Relaxed structures: NbV2Al3

In NbV2Al3, every Al atom was replaced by Zn, Ga, Mo or In. Each began in the structure of NbV2Al3, and the atoms and the lattice relaxed within its symmetry.

NbV2Al3 (C2/m), relaxed in rev-vdW-DF2 (VASP):
{"group": "C2/m", "cell": {"a": 9.023, "b": 3.941, "c": 5.528, "beta": 113.78}, "sites": [["Al", "2c", 0, 0, 0.5], ["Al", "4i", 0.1634, 0.5, 0.828], ["Nb", "2a", 0, 0, 0], ["V", "4i", 0.1768, 0.5, 0.3451]]}

NbV2Al3 (C2/m), relaxed in r2SCAN-L (VASP):
{"group": "C2/m", "cell": {"a": 9.002, "b": 3.866, "c": 5.557, "beta": 112.29}, "sites": [["Al", "2c", 0, 0, 0.5], ["Al", "4i", 0.1639, 0.5, 0.8285], ["Nb", "2a", 0, 0, 0], ["V", "4i", 0.1771, 0.5, 0.3443]]}

NbV2Al3 (C2/m), relaxed in HISS (our DFT code):
{"group": "C2/m", "cell": {"a": 9.049, "b": 3.794, "c": 5.575, "beta": 111.65}, "sites": [["Al", "2c", 0, 0, 0.5], ["Al", "4i", 0.1649, 0.5, 0.8285], ["Nb", "2a", 0, 0, 0], ["V", "4i", 0.1779, 0.5, 0.3436]]}

NbV2Al3 (C2/m), relaxed in LDA (SIESTA):
{"group": "C2/m", "cell": {"a": 8.902, "b": 3.927, "c": 5.429, "beta": 114.66}, "sites": [["Al", "2c", 0, 0, 0.5], ["Al", "4i", 0.1631, 0.5, 0.8275], ["Nb", "2a", 0, 0, 0], ["V", "4i", 0.1763, 0.5, 0.3441]]}

NbV2Zn3 (C2/m), relaxed in PBEsol (our DFT code):
{"group": "C2/m", "cell": {"a": 9.021, "b": 3.671, "c": 5.523, "beta": 114.21}, "sites": [["Nb", "2a", 0, 0, 0], ["V", "4i", 0.1749, 0.5, 0.3413], ["Zn", "2c", 0, 0, 0.5], ["Zn", "4i", 0.1644, 0.5, 0.8271]]}

NbV2Zn3 (C2/m), relaxed in HSE06 (our DFT code):
{"group": "C2/m", "cell": {"a": 8.828, "b": 3.785, "c": 5.507, "beta": 111.16}, "sites": [["Nb", "2a", 0, 0, 0], ["V", "4i", 0.1755, 0.5, 0.3411], ["Zn", "2c", 0, 0, 0.5], ["Zn", "4i", 0.1638, 0.5, 0.8261]]}

NbV2Zn3 (C2/m), relaxed in HISS (our DFT code):
{"group": "C2/m", "cell": {"a": 8.808, "b": 3.781, "c": 5.491, "beta": 111.2}, "sites": [["Nb", "2a", 0, 0, 0], ["V", "4i", 0.1751, 0.5, 0.3403], ["Zn", "2c", 0, 0, 0.5], ["Zn", "4i", 0.164, 0.5, 0.8265]]}

NbV2Zn3 (C2/m), relaxed in LDA (SIESTA):
{"group": "C2/m", "cell": {"a": 8.87, "b": 3.627, "c": 5.435, "beta": 114.21}, "sites": [["Nb", "2a", 0, 0, 0], ["V", "4i", 0.1749, 0.5, 0.3418], ["Zn", "2c", 0, 0, 0.5], ["Zn", "4i", 0.1643, 0.5, 0.8278]]}

NbV2Ga3 (C2/m), relaxed in PBEsol (our DFT code):
{"group": "C2/m", "cell": {"a": 8.878, "b": 3.822, "c": 5.486, "beta": 112.23}, "sites": [["Ga", "2c", 0, 0, 0.5], ["Ga", "4i", 0.1631, 0.5, 0.8272], ["Nb", "2a", 0, 0, 0], ["V", "4i", 0.1782, 0.5, 0.346]]}

NbV2Ga3 (C2/m), relaxed in HSE06 (our DFT code):
{"group": "C2/m", "cell": {"a": 8.974, "b": 3.803, "c": 5.547, "beta": 112.0}, "sites": [["Ga", "2c", 0, 0, 0.5], ["Ga", "4i", 0.1642, 0.5, 0.827], ["Nb", "2a", 0, 0, 0], ["V", "4i", 0.1773, 0.5, 0.3446]]}

NbV2Ga3 (C2/m), relaxed in HISS (our DFT code):
{"group": "C2/m", "cell": {"a": 8.981, "b": 3.766, "c": 5.544, "beta": 111.72}, "sites": [["Ga", "2c", 0, 0, 0.5], ["Ga", "4i", 0.1647, 0.5, 0.8266], ["Nb", "2a", 0, 0, 0], ["V", "4i", 0.1762, 0.5, 0.3424]]}

NbV2Ga3 (C2/m), relaxed in LDA (SIESTA):
{"group": "C2/m", "cell": {"a": 8.811, "b": 3.799, "c": 5.442, "beta": 112.3}, "sites": [["Ga", "2c", 0, 0, 0.5], ["Ga", "4i", 0.1628, 0.5, 0.827], ["Nb", "2a", 0, 0, 0], ["V", "4i", 0.1789, 0.5, 0.347]]}

NbV2Mo3 (C2/m), relaxed in PBEsol (our DFT code):
{"group": "C2/m", "cell": {"a": 9.195, "b": 4.423, "c": 5.334, "beta": 124.79}, "sites": [["Mo", "2c", 0, 0, 0.5], ["Mo", "4i", 0.1644, 0.5, 0.8297], ["Nb", "2a", 0, 0, 0], ["V", "4i", 0.1687, 0.5, 0.3366]]}

NbV2Mo3 (C2/m), relaxed in HSE06 (our DFT code):
{"group": "C2/m", "cell": {"a": 9.127, "b": 4.49, "c": 5.305, "beta": 124.49}, "sites": [["Mo", "2c", 0, 0, 0.5], ["Mo", "4i", 0.163, 0.5, 0.8298], ["Nb", "2a", 0, 0, 0], ["V", "4i", 0.1696, 0.5, 0.3389]]}

NbV2Mo3 (C2/m), relaxed in HISS (our DFT code):
{"group": "C2/m", "cell": {"a": 9.004, "b": 4.579, "c": 5.237, "beta": 123.91}, "sites": [["Mo", "2c", 0, 0, 0.5], ["Mo", "4i", 0.1616, 0.5, 0.8291], ["Nb", "2a", 0, 0, 0], ["V", "4i", 0.1692, 0.5, 0.339]]}

NbV2Mo3 (C2/m), relaxed in LDA (SIESTA):
{"group": "C2/m", "cell": {"a": 9.155, "b": 4.399, "c": 5.311, "beta": 124.77}, "sites": [["Mo", "2c", 0, 0, 0.5], ["Mo", "4i", 0.1645, 0.5, 0.8294], ["Nb", "2a", 0, 0, 0], ["V", "4i", 0.1688, 0.5, 0.3366]]}

NbV2In3 (C2/m), relaxed in PBEsol (our DFT code):
{"group": "C2/m", "cell": {"a": 9.516, "b": 4.047, "c": 5.888, "beta": 112.03}, "sites": [["In", "2c", 0, 0, 0.5], ["In", "4i", 0.1652, 0.5, 0.8304], ["Nb", "2a", 0, 0, 0], ["V", "4i", 0.1749, 0.5, 0.3442]]}

NbV2In3 (C2/m), relaxed in rev-vdW-DF2 (VASP):
{"group": "C2/m", "cell": {"a": 9.594, "b": 4.07, "c": 5.94, "beta": 111.91}, "sites": [["In", "2c", 0, 0, 0.5], ["In", "4i", 0.1655, 0.5, 0.8301], ["Nb", "2a", 0, 0, 0], ["V", "4i", 0.1746, 0.5, 0.3437]]}

NbV2In3 (C2/m), relaxed in r2SCAN-L (VASP):
{"group": "C2/m", "cell": {"a": 9.646, "b": 4.073, "c": 5.967, "beta": 111.96}, "sites": [["In", "2c", 0, 0, 0.5], ["In", "4i", 0.1658, 0.5, 0.8301], ["Nb", "2a", 0, 0, 0], ["V", "4i", 0.1741, 0.5, 0.3422]]}

NbV2In3 (C2/m), relaxed in HSE06 (our DFT code):
{"group": "C2/m", "cell": {"a": 9.634, "b": 4.035, "c": 5.956, "beta": 112.04}, "sites": [["In", "2c", 0, 0, 0.5], ["In", "4i", 0.1664, 0.5, 0.8297], ["Nb", "2a", 0, 0, 0], ["V", "4i", 0.1719, 0.5, 0.3397]]}

NbV2In3 (C2/m), relaxed in HISS (our DFT code):
{"group": "C2/m", "cell": {"a": 9.689, "b": 4.021, "c": 5.967, "beta": 112.2}, "sites": [["In", "2c", 0, 0, 0.5], ["In", "4i", 0.1668, 0.5, 0.8299], ["Nb", "2a", 0, 0, 0], ["V", "4i", 0.1687, 0.5, 0.3342]]}

NbV2In3 (C2/m), relaxed in LDA (SIESTA):
{"group": "C2/m", "cell": {"a": 9.441, "b": 4.029, "c": 5.841, "beta": 112.18}, "sites": [["In", "2c", 0, 0, 0.5], ["In", "4i", 0.1649, 0.5, 0.8302], ["Nb", "2a", 0, 0, 0], ["V", "4i", 0.1757, 0.5, 0.3456]]}

NbV2Zn3 (C2/m), held on the lattice of NbV2Al3, relaxed in r2SCAN (our DFT code):
{"group": "C2/m", "cell": {"a": 9.022, "b": 3.869, "c": 5.565, "beta": 112.45}, "sites": [["Nb", "2a", 0, 0, 0], ["V", "4i", 0.1761, 0.5, 0.34], ["Zn", "2c", 0, 0, 0.5], ["Zn", "4i", 0.1629, 0.5, 0.8254]]}

NbV2Zn3 (C2/m), held on the lattice of NbV2Al3, relaxed in PBEsol (our DFT code):
{"group": "C2/m", "cell": {"a": 8.974, "b": 3.955, "c": 5.475, "beta": 114.62}, "sites": [["Nb", "2a", 0, 0, 0], ["V", "4i", 0.1757, 0.5, 0.3402], ["Zn", "2c", 0, 0, 0.5], ["Zn", "4i", 0.162, 0.5, 0.8261]]}

NbV2Zn3 (C2/m), held on the lattice of NbV2Al3, relaxed in HSE06 (our DFT code):
{"group": "C2/m", "cell": {"a": 9.012, "b": 3.863, "c": 5.551, "beta": 112.57}, "sites": [["Nb", "2a", 0, 0, 0], ["V", "4i", 0.1768, 0.5, 0.3408], ["Zn", "2c", 0, 0, 0.5], ["Zn", "4i", 0.1632, 0.5, 0.8264]]}

NbV2Zn3 (C2/m), held on the lattice of NbV2Al3, relaxed in HISS (our DFT code):
{"group": "C2/m", "cell": {"a": 9.045, "b": 3.798, "c": 5.571, "beta": 111.68}, "sites": [["Nb", "2a", 0, 0, 0], ["V", "4i", 0.1759, 0.5, 0.3389], ["Zn", "2c", 0, 0, 0.5], ["Zn", "4i", 0.1646, 0.5, 0.8269]]}

NbV2Zn3 (C2/m), held on the lattice of NbV2Al3, relaxed in LDA (SIESTA):
{"group": "C2/m", "cell": {"a": 8.902, "b": 3.929, "c": 5.428, "beta": 114.71}, "sites": [["Nb", "2a", 0, 0, 0], ["V", "4i", 0.1754, 0.5, 0.3404], ["Zn", "2c", 0, 0, 0.5], ["Zn", "4i", 0.1623, 0.5, 0.8273]]}
